Relaxed structures: Ni3Sb

Films of Ni3Sb with (100) faces were cut to different thicknesses. Each has the bulk's composition, and bare surfaces. The in-plane lattice was held at the bulk's, and all atoms relaxed.

The (100) surface of Ni3Sb (Pmmn), 4.2 Å film, relaxed in PBEsol (VASP):
8
Lattice="5.2539 0 0 0 4.4759 0 0 0 15.1113" pbc="T T F"
Sb 2.627 1.463 6.312
Ni 0 1.459 6.591
Ni 1.24 3.691 6.607
Ni 4.014 3.691 6.607
Ni 1.387 0.785 8.504
Ni 3.867 0.785 8.504
Ni 2.627 3.017 8.521
Sb 0 3.013 8.799

The (100) surface of Ni3Sb (Pmmn), 6.3 Å film, relaxed in PBEsol (VASP):
12
Lattice="5.2539 0 0 0 4.4759 0 0 0 17.2226" pbc="T T F"
Sb 2.627 1.466 6.382
Ni 0 1.413 6.597
Ni 1.282 3.705 6.552
Ni 3.972 3.705 6.552
Ni 1.37 0.767 8.611
Ni 3.884 0.767 8.611
Sb 0 3.031 8.611
Ni 2.627 3.036 8.611
Ni 0 1.413 10.626
Ni 1.282 3.705 10.671
Ni 3.972 3.705 10.671
Sb 2.627 1.466 10.841

The (100) surface of Ni3Sb (Pmmn), 8.4 Å film, relaxed in PBEsol (VASP):
16
Lattice="5.2539 0 0 0 4.4759 0 0 0 19.334" pbc="T T F"
Sb 2.627 1.471 6.354
Ni 0 1.435 6.574
Ni 1.288 3.706 6.569
Ni 3.966 3.706 6.569
Ni 1.342 0.772 8.585
Ni 3.912 0.772 8.585
Sb 0 3.032 8.642
Ni 2.627 3.068 8.629
Ni 0 1.408 10.705
Sb 2.627 1.444 10.692
Ni 1.285 3.704 10.749
Ni 3.969 3.704 10.749
Ni 1.339 0.77 12.765
Ni 3.915 0.77 12.765
Ni 2.627 3.041 12.76
Sb 0 3.005 12.98
